Computed properties of SrGaPO (P3m1)

This crystal was modelled from BaGaPO (P3m1) by replacing Ba by Sr.

Method
VASP relaxed the cell in r2SCAN, with PBE PAW potentials (O, P, Ga_d, Sr_sv), a 520 eV cutoff, Gaussian smearing of 0.02 eV. That geometry also served for G0W0@r2SCAN (VASP).

Computing times, on virtual CPUs of a shared Intel Xeon server
Method | k-points | One run
r2SCAN (VASP) | 9×9×5 | not given
SCAN (GPAW) | 9×9×5 | 2.7 min on 2 CPUs
mBEEF (VASP) | 9×9×5 | not given
B1WC (VASP) | 5×5×3 | not given
HSE06 (VASP) | 5×5×3 | not given
G0W0@r2SCAN (VASP) | 4×4×3 | not given
evGW@r2SCAN (VASP) | 4×4×2 | not given
RPA@r2SCAN (VASP) | n/a | not given
One run is the wall time to compute the 4-atom cell from scratch, at fixed geometry with those k-points, plus any analysis of its bands, orbitals and charges, which differs between methods. The RPA's time for a cell covers about twenty starts of its program, on the primitive cell and several k-meshes, which count as one run.

The G0W0@r2SCAN gap is rough, as its basis and k-mesh aren't fully converged. The formation energy's elemental references include orthorhombic P. A mobility here is the drift mobility that phonons alone allow, with no impurities, defects or alloy disorder; a Hall mobility can be 0.6 to 2 times that. It is from the Boltzmann equation at the r2SCAN geometry, with bands fitted to a separate HSE06 run and spin–orbit coupling added. The phonons and couplings are PBEsol's, as the program for them takes no meta-GGA. The phonons are adjusted to match the speeds of sound and zone-centre vibrations of r2SCAN (VASP), and PBEsol's permittivity is lowered by a rule tuned to measured ones. In tests with r2SCAN the mobility was 0.7 to 1.2 times the highest measured one for the purest crystals (Si, Ge, GaAs and InP). Across 33 crystals this ratio was typically 1.3, as it was with PBEsol, and between 0.8 and 5 in four cases out of five. A change of under about 10% can be numerical.

Structure
{"space_group": "P3m1 (No. 156)", "abc_angstrom": [3.902, 3.902, 5.966], "angles": [90, 90, 120], "sites": [["O", "1b", 0.3333, 0.6667, 0.1523], ["P", "1c", 0.6667, 0.3333, 0.606], ["Ga", "1b", 0.3333, 0.6667, 0.466], ["Sr", "1a", 0, 0, 0.9995]]}

Stability
At 0 K, r2SCAN finds no imaginary vibration at the zone centre. The RPA's numerical error is about 5 meV per atom in a crystal with a clear gap and 15 in one without, or at times three times that, so it doesn't resolve smaller differences. In RPA@r2SCAN (VASP), at the r2SCAN geometry, this crystal's formation energy from the elements is −1.793 eV/atom.

Properties
Band gap (eV): r2SCAN gives 2.17, G0W0@r2SCAN gives 2.96
Formation energy (eV/atom): r2SCAN gives −1.791
Volume per atom (Å³): r2SCAN gives 19.67
Electron mobility at 300 K (mean over directions), in cm²/(V s): r2SCAN gives 111

In r2SCAN the gap is indirect; the valence edge is mainly P p. evGW@r2SCAN tends to overestimate gaps. The self-consistent evGW@r2SCAN in the program VASP gives a band gap of 3.20 eV.